Relaxed structures: LaNiGe

In LaNiGe, every Ni atom was replaced by Al, Fe or Pd. Each began in the structure of LaNiGe, and the atoms and the lattice relaxed within its symmetry.

LaNiGe (I41md), relaxed in r2SCAN+rVV10:
{"group": "I4_1md", "cell": {"a": 4.198, "c": 14.213}, "sites": [["Ge", "4a", 0, 0, 0.4198], ["La", "4a", 0, 0, 0.9999], ["Ni", "4a", 0, 0, 0.5885]]}

LaNiGe (I41md), relaxed in HSE06:
{"group": "I4_1md", "cell": {"a": 4.206, "c": 14.296}, "sites": [["Ge", "4a", 0, 0, 0.4199], ["La", "4a", 0, 0, 0], ["Ni", "4a", 0, 0, 0.5884]]}

LaNiGe (I41md), relaxed in HSE12s:
{"group": "I4_1md", "cell": {"a": 4.216, "c": 14.244}, "sites": [["Ge", "4a", 0, 0, 0.4198], ["La", "4a", 0, 0, 0.9998], ["Ni", "4a", 0, 0, 0.5887]]}

LaAlGe (I41md), relaxed in r2SCAN+rVV10:
{"group": "I4_1md", "cell": {"a": 4.36, "c": 14.736}, "sites": [["Al", "4a", 0, 0, 0.5862], ["Ge", "4a", 0, 0, 0.4193], ["La", "4a", 0, 0, 0.0029]]}

LaAlGe (I41md), relaxed in HSE06:
{"group": "I4_1md", "cell": {"a": 4.353, "c": 14.772}, "sites": [["Al", "4a", 0, 0, 0.5862], ["Ge", "4a", 0, 0, 0.4194], ["La", "4a", 0, 0, 0.0027]]}

LaAlGe (I41md), relaxed in HSE12s:
{"group": "I4_1md", "cell": {"a": 4.356, "c": 14.774}, "sites": [["Al", "4a", 0, 0, 0.5862], ["Ge", "4a", 0, 0, 0.4194], ["La", "4a", 0, 0, 0.0027]]}

LaFeGe (I41md), spin-polarized, not the ground state, relaxed in PBEsol:
{"group": "I4_1md", "cell": {"a": 4.186, "c": 14.228}, "sites": [["Fe", "4a", 0, 0, 0.5874], ["Ge", "4a", 0, 0, 0.4192], ["La", "4a", 0, 0, 0.0017]]}

LaFeGe (I41md), spin-polarized, not the ground state, relaxed in r2SCAN+rVV10:
{"group": "I4_1md", "cell": {"a": 4.278, "c": 14.742}, "sites": [["Fe", "4a", 0, 0, 0.5845], ["Ge", "4a", 0, 0, 0.4193], ["La", "4a", 0, 0, 0.0045]]}

LaFeGe (I41md), spin-polarized, not the ground state, relaxed in HSE06:
{"group": "I4_1md", "cell": {"a": 4.322, "c": 15.098}, "sites": [["Fe", "4a", 0, 0, 0.5828], ["Ge", "4a", 0, 0, 0.4199], ["La", "4a", 0, 0, 0.0056]]}

LaFeGe (I41md), spin-polarized, not the ground state, relaxed in HSE12s:
{"group": "I4_1md", "cell": {"a": 4.35, "c": 15.248}, "sites": [["Fe", "4a", 0, 0, 0.5833], ["Ge", "4a", 0, 0, 0.42], ["La", "4a", 0, 0, 0.005]]}

LaPdGe (I41md), relaxed in r2SCAN:
{"group": "I4_1md", "cell": {"a": 4.289, "c": 15.116}, "sites": [["Ge", "4a", 0, 0, 0.4205], ["La", "4a", 0, 0, 0.0014], ["Pd", "4a", 0, 0, 0.5864]]}

LaPdGe (I41md), relaxed in PBEsol:
{"group": "I4_1md", "cell": {"a": 4.24, "c": 14.973}, "sites": [["Ge", "4a", 0, 0, 0.4206], ["La", "4a", 0, 0, 0.0015], ["Pd", "4a", 0, 0, 0.5863]]}

LaPdGe (I41md), relaxed in r2SCAN+rVV10:
{"group": "I4_1md", "cell": {"a": 4.268, "c": 15.07}, "sites": [["Ge", "4a", 0, 0, 0.4205], ["La", "4a", 0, 0, 0.0015], ["Pd", "4a", 0, 0, 0.5863]]}

LaPdGe (I41md), relaxed in HSE06:
{"group": "I4_1md", "cell": {"a": 4.282, "c": 15.138}, "sites": [["Ge", "4a", 0, 0, 0.4206], ["La", "4a", 0, 0, 0.0013], ["Pd", "4a", 0, 0, 0.5863]]}

LaPdGe (I41md), relaxed in HSE12s:
{"group": "I4_1md", "cell": {"a": 4.29, "c": 15.103}, "sites": [["Ge", "4a", 0, 0, 0.4205], ["La", "4a", 0, 0, 0.0013], ["Pd", "4a", 0, 0, 0.5865]]}

LaAlGe (I41md), held on the lattice of LaNiGe, relaxed in r2SCAN:
{"group": "I4_1md", "cell": {"a": 4.216, "c": 14.262}, "sites": [["Al", "4a", 0, 0, 0.5864], ["Ge", "4a", 0, 0, 0.4192], ["La", "4a", 0, 0, 0.0027]]}

LaAlGe (I41md), held on the lattice of LaNiGe, relaxed in PBEsol:
{"group": "I4_1md", "cell": {"a": 4.167, "c": 14.118}, "sites": [["Al", "4a", 0, 0, 0.5865], ["Ge", "4a", 0, 0, 0.4192], ["La", "4a", 0, 0, 0.0026]]}

LaAlGe (I41md), held on the lattice of LaNiGe, relaxed in r2SCAN+rVV10:
{"group": "I4_1md", "cell": {"a": 4.198, "c": 14.212}, "sites": [["Al", "4a", 0, 0, 0.5864], ["Ge", "4a", 0, 0, 0.4192], ["La", "4a", 0, 0, 0.0027]]}

LaAlGe (I41md), held on the lattice of LaNiGe, relaxed in HSE06:
{"group": "I4_1md", "cell": {"a": 4.207, "c": 14.293}, "sites": [["Al", "4a", 0, 0, 0.5863], ["Ge", "4a", 0, 0, 0.4194], ["La", "4a", 0, 0, 0.0026]]}

LaAlGe (I41md), held on the lattice of LaNiGe, relaxed in HSE12s:
{"group": "I4_1md", "cell": {"a": 4.216, "c": 14.244}, "sites": [["Al", "4a", 0, 0, 0.5864], ["Ge", "4a", 0, 0, 0.4192], ["La", "4a", 0, 0, 0.0027]]}
